Relaxed structures from a DFT study of B on Ge's site in GeSe2 (I-42d)

They can include metastable forms and reference structures, such as a clean host or a free molecule. Learned potentials proposed many of the starting structures, and made any amorphous part.

A periodic cell (BGe15Se32, net moment 1 μB), relaxed in DD-RSH-CAM:
48
Lattice="-11.5864 0 0 0 -11.5864 0 -5.7932 -5.7932 9.6418" pbc="T T T"
Ge -5.801 -5.794 0.009
Ge -0.009 -5.794 0.012
Se -1.158 -1.08 1.142
Se -10.46 -10.521 1.168
Se -4.384 -10.124 1.175
Se -1.452 -7.263 1.175
Se -7.233 -7.231 1.213
Se -4.37 -4.357 1.21
Se -10.155 -4.325 1.175
Se -7.211 -1.459 1.155
Ge -11.673 -8.789 2.345
Ge -11.52 -2.791 2.336
Ge -5.813 -8.699 2.397
Ge -5.778 -2.87 2.386
Se -4.308 -13.014 3.541
Se -10.158 -7.382 3.487
Se -13.013 -4.205 3.497
Se -10.071 -13.034 3.632
Se -7.261 -10.147 3.568
Se -4.378 -7.28 3.624
Se -7.203 -4.288 3.621
Se -13.103 -10.121 3.664
Ge -2.887 -14.438 4.777
Ge -8.707 -8.729 4.782
Ge -8.661 -14.487 4.852
Ge -2.945 -8.674 4.874
Se -13.058 -13.028 6.03
Se -10.124 -10.158 6.017
Se -7.264 -7.306 5.982
Se -4.334 -4.283 5.966
Se -7.255 -13.046 6.082
Se -4.35 -10.152 6.069
Se -13.142 -7.2 6.086
Se -10.043 -4.383 6.053
Ge -14.488 -11.596 7.246
Ge -8.697 -11.578 7.245
Ge -14.594 -5.751 7.264
Ge -8.584 -5.81 7.257
Se -13.079 -15.946 8.447
Se -10.138 -13.002 8.447
Se -13.037 -10.168 8.438
Se -7.06 -16.103 8.502
Se -15.945 -13.018 8.457
Se -7.237 -10.154 8.452
Se -10.087 -7.199 8.454
Se -16.119 -7.059 8.49
B -5.807 -5.802 9.439
Ge -11.59 -5.782 9.608
